Orthorhombic FeCoNi from first principles

The starting structure is that of Ni (Fm-3m), with 1/3 of the Ni replaced by Fe and 1/3 of the Ni replaced by Co in one ordered arrangement.

Quantum ESPRESSO relaxed the cell in PBEsol, with GBRV 1.5 ultrasoft PBEsol pseudopotentials, cutoffs of 45 Ry for the orbitals and 360 Ry for the density, and Gaussian smearing of 0.1 eV. That geometry also served for r2SCAN (GPAW). A copy was also relaxed with the machine-learned potential SevenNet-l3i5.

Computing times, on virtual CPUs of a shared server
Method | k-points | One run
PBEsol (Quantum ESPRESSO) | 14×10×5 | 3.4 min on 16 CPUs
r2SCAN (GPAW) | 14×10×5 | not given
SevenNet-l3i5 | n/a | under 1 s on 1 CPU
One run is the wall time to compute the 6-atom cell from scratch, at fixed geometry with those k-points, plus any analysis of its bands, orbitals and charges, which differs between methods.

The density of states is a broadened average over interpolated bands, and can be 20% or more from the value at the Fermi level itself. The spins were started parallel, and another order may lie lower.

Formation energy (eV/atom): PBEsol gives −0.026, SevenNet-l3i5 gives −0.030
Spin moment per atom (μB): PBEsol gives 1.63, r2SCAN gives 1.75
Volume per atom (Å³): PBEsol gives 10.66, SevenNet-l3i5 gives 11.05
Bulk modulus (GPa): SevenNet-l3i5 gives 153
Density of states at E_F (states/eV per atom): PBEsol gives 0.76, r2SCAN gives 0.55

It has no band gap in PBEsol, and the states at the Fermi level are mainly Co d, Fe d and Ni d.

A sample of this composition has been made, with a cell that fits Fm-3m (quoted by Kitagawa, 2022).

At 0 K, SevenNet-l3i5 finds no imaginary vibration in a supercell of 48 atoms.

The crystal is orthorhombic, Pmm2 (No. 25), with a = 2.468 Å, b = 3.484 Å, c = 7.442 Å. Its sites are Fe 1d (1/2, 1/2, 0.163), 1d (1/2, 1/2, 0.504); Co 1a (0, 0, 0.672), 1d (1/2, 1/2, 0.829); Ni 1a (0, 0, 0.998), 1a (0, 0, 1/3).